Relaxed structures: Al2O3

Films of Al2O3 with (0001) faces were cut to different thicknesses. Each has the bulk's composition, and bare surfaces. The in-plane lattice was held at the bulk's, and all atoms relaxed.

The (0001) surface of Al2O3 (R-3c), 4.4 Å film, relaxed in PBE (VASP):
10
Lattice="4.808 0 0 -2.404 4.1638 0 0 0 16.8789" pbc="T T F"
Al 0 2.776 7.047
O 3.246 0.071 7.356
O 0.842 1.317 7.356
O 3.123 2.776 7.356
Al 0 0 8.439
Al 2.404 1.388 8.439
O 1.562 0.071 9.523
O 3.966 1.317 9.523
O 1.685 2.776 9.523
Al 0 2.776 9.832

The (0001) surface of Al2O3 (R-3c), 6.6 Å film, relaxed in PBE (VASP):
15
Lattice="4.808 0 0 -2.404 4.1638 0 0 0 19.0654" pbc="T T F"
Al 0 2.776 7.343
O 3.225 0.105 7.363
O 0.882 1.318 7.363
O 3.105 2.741 7.363
Al 0 0 8.236
Al 2.404 1.388 8.466
O 1.526 0 9.533
O -0.763 1.321 9.533
O 1.641 2.843 9.533
Al 0 2.776 10.599
Al 0 0 10.83
O 0.701 1.423 11.703
Al 2.404 1.388 11.723
O -1.522 2.846 11.703
O 0.821 4.059 11.703

The (0001) surface of Al2O3 (R-3c), 8.7 Å film, relaxed in PBE (VASP):
20
Lattice="4.808 0 0 -2.404 4.1638 0 0 0 21.252" pbc="T T F"
Al 0 2.776 7.247
O 3.217 0.107 7.347
O 0.888 1.324 7.347
O 3.107 2.733 7.347
Al 0 0 8.215
Al 2.404 1.388 8.502
O -0.74 1.302 9.514
O 1.646 2.872 9.514
O -0.906 4.154 9.514
Al 0 2.776 10.42
Al 0 0 10.832
O 0.74 1.474 11.738
O -1.498 2.786 11.738
O 0.758 4.068 11.738
Al 2.404 1.388 12.75
Al 0 2.776 13.037
O 1.701 0.043 13.905
O 3.92 1.452 13.905
O 1.591 2.669 13.905
Al 0 0 14.005
